Relaxed structures: CaTiSb2

In CaTiSb2, one Ti atom in 7 was replaced by Ga, Zr or Nb. All runs used one cell of 28 atoms, in which the atoms and the lattice relaxed.

CaTiSb2 (R-3m), relaxed in HSE06:
{"group": "R-3m", "cell": {"a": 4.081, "c": 21.756}, "sites": [["Ca", "3a", 0, 0, 0], ["Sb", "6c", 0, 0, 0.2372], ["Ti", "3b", 0, 0, 0.5]]}

CaTiSb2 (R-3m), relaxed in HISS:
{"group": "R-3m", "cell": {"a": 4.092, "c": 21.705}, "sites": [["Ca", "3a", 0, 0, 0], ["Sb", "6c", 0, 0, 0.2368], ["Ti", "3b", 0, 0, 0.5]]}

Ga substituting for Ti in CaTiSb2 (R-3m), 1 in 7, relaxed in r2SCAN:
{"group": "R-3", "cell": {"a": 10.921, "c": 21.682}, "sites": [["Ca", "3b", 0, 0, 0.5], ["Ca", "18f", 0.0483, 0.8114, 0.1637], ["Ga", "3a", 0, 0, 0], ["Sb", "6c", 0, 0, 0.2598], ["Sb", "18f", 0.0486, 0.8014, 0.9311], ["Sb", "18f", 0.0495, 0.81, 0.4047], ["Ti", "18f", 0.0469, 0.8134, 0.6669]]}

Ga substituting for Ti in CaTiSb2 (R-3m), 1 in 7, relaxed in PBEsol:
{"group": "R-3", "cell": {"a": 10.732, "c": 21.58}, "sites": [["Ca", "3a", 0, 0, 0], ["Ca", "18f", 0.0477, 0.2364, 0.6629], ["Ga", "3b", 0, 0, 0.5], ["Sb", "6c", 0, 0, 0.2414], ["Sb", "18f", 0.0481, 0.2488, 0.4317], ["Sb", "18f", 0.0509, 0.2413, 0.9052], ["Ti", "18f", 0.0465, 0.2309, 0.1668]]}

Ga substituting for Ti in CaTiSb2 (R-3m), 1 in 7, relaxed in HSE06:
{"group": "R-3", "cell": {"a": 10.866, "c": 21.757}, "sites": [["Ca", "3b", 0, 0, 0.5], ["Ca", "18f", 0.0483, 0.8113, 0.1637], ["Ga", "3a", 0, 0, 0], ["Sb", "6c", 0, 0, 0.2605], ["Sb", "18f", 0.0485, 0.8014, 0.9315], ["Sb", "18f", 0.0493, 0.8099, 0.4041], ["Ti", "18f", 0.0465, 0.8132, 0.6669]]}

Ga substituting for Ti in CaTiSb2 (R-3m), 1 in 7, relaxed in HISS:
{"group": "R-3", "cell": {"a": 10.881, "c": 21.736}, "sites": [["Ca", "3b", 0, 0, 0.5], ["Ca", "18f", 0.048, 0.8106, 0.1644], ["Ga", "3a", 0, 0, 0], ["Sb", "6c", 0, 0, 0.2613], ["Sb", "18f", 0.0482, 0.8097, 0.4036], ["Sb", "18f", 0.0482, 0.8037, 0.9314], ["Ti", "18f", 0.046, 0.8119, 0.6669]]}

Zr substituting for Ti in CaTiSb2 (R-3m), 1 in 7, relaxed in r2SCAN:
{"group": "R-3", "cell": {"a": 10.894, "c": 21.765}, "sites": [["Ca", "3a", 0, 0, 0], ["Ca", "18f", 0.0509, 0.2376, 0.6654], ["Sb", "6c", 0, 0, 0.2376], ["Sb", "18f", 0.0474, 0.2377, 0.9043], ["Sb", "18f", 0.0507, 0.2468, 0.4271], ["Ti", "18f", 0.0465, 0.2371, 0.1665], ["Zr", "3b", 0, 0, 0.5]]}

Zr substituting for Ti in CaTiSb2 (R-3m), 1 in 7, relaxed in PBEsol:
{"group": "R-3", "cell": {"a": 10.678, "c": 21.714}, "sites": [["Ca", "3b", 0, 0, 0.5], ["Ca", "18f", 0.0513, 0.8141, 0.1651], ["Sb", "6c", 0, 0, 0.2621], ["Sb", "18f", 0.0477, 0.8096, 0.4047], ["Sb", "18f", 0.0512, 0.8034, 0.9269], ["Ti", "18f", 0.0466, 0.8095, 0.6663], ["Zr", "3a", 0, 0, 0]]}

Zr substituting for Ti in CaTiSb2 (R-3m), 1 in 7, relaxed in HSE06:
{"group": "R-3", "cell": {"a": 10.843, "c": 21.807}, "sites": [["Ca", "3b", 0, 0, 0.5], ["Ca", "18f", 0.0512, 0.8137, 0.1653], ["Sb", "6c", 0, 0, 0.2631], ["Sb", "18f", 0.0473, 0.8096, 0.4037], ["Sb", "18f", 0.0509, 0.8035, 0.9276], ["Ti", "18f", 0.0466, 0.8094, 0.6664], ["Zr", "3a", 0, 0, 0]]}

Zr substituting for Ti in CaTiSb2 (R-3m), 1 in 7, relaxed in HISS:
{"group": "R-3", "cell": {"a": 10.875, "c": 21.752}, "sites": [["Ca", "3b", 0, 0, 0.5], ["Ca", "18f", 0.0512, 0.8136, 0.1655], ["Sb", "6c", 0, 0, 0.2637], ["Sb", "18f", 0.0471, 0.8096, 0.4033], ["Sb", "18f", 0.0508, 0.8036, 0.9278], ["Ti", "18f", 0.0466, 0.8093, 0.6665], ["Zr", "3a", 0, 0, 0]]}

Nb substituting for Ti in CaTiSb2 (R-3m), 1 in 7, relaxed in r2SCAN:
{"group": "R-3", "cell": {"a": 10.809, "c": 21.841}, "sites": [["Ca", "3a", 0, 0, 0], ["Ca", "18f", 0.0485, 0.238, 0.6666], ["Nb", "3b", 0, 0, 0.5], ["Sb", "6c", 0, 0, 0.2376], ["Sb", "18f", 0.0477, 0.2383, 0.9044], ["Sb", "18f", 0.0484, 0.2401, 0.428], ["Ti", "18f", 0.0485, 0.2388, 0.1664]]}

Nb substituting for Ti in CaTiSb2 (R-3m), 1 in 7, relaxed in PBEsol:
{"group": "R-3", "cell": {"a": 10.593, "c": 21.818}, "sites": [["Ca", "3a", 0, 0, 0], ["Ca", "18f", 0.0487, 0.2379, 0.6664], ["Nb", "3b", 0, 0, 0.5], ["Sb", "6c", 0, 0, 0.2379], ["Sb", "18f", 0.048, 0.2385, 0.9047], ["Sb", "18f", 0.0486, 0.2406, 0.4276], ["Ti", "18f", 0.0489, 0.2392, 0.1664]]}

Nb substituting for Ti in CaTiSb2 (R-3m), 1 in 7, relaxed in HSE06:
{"group": "R-3", "cell": {"a": 10.741, "c": 21.914}, "sites": [["Ca", "3b", 0, 0, 0.5], ["Ca", "18f", 0.0485, 0.8106, 0.1666], ["Nb", "3a", 0, 0, 0], ["Sb", "6c", 0, 0, 0.263], ["Sb", "18f", 0.0478, 0.8095, 0.4038], ["Sb", "18f", 0.0483, 0.8082, 0.9285], ["Ti", "18f", 0.0489, 0.8097, 0.6665]]}

Nb substituting for Ti in CaTiSb2 (R-3m), 1 in 7, relaxed in HISS:
{"group": "R-3", "cell": {"a": 10.772, "c": 21.825}, "sites": [["Ca", "3b", 0, 0, 0.5], ["Ca", "18f", 0.0484, 0.8105, 0.1666], ["Nb", "3a", 0, 0, 0], ["Sb", "6c", 0, 0, 0.2635], ["Sb", "18f", 0.0476, 0.8094, 0.4034], ["Sb", "18f", 0.0483, 0.8082, 0.9288], ["Ti", "18f", 0.0487, 0.8096, 0.6665]]}
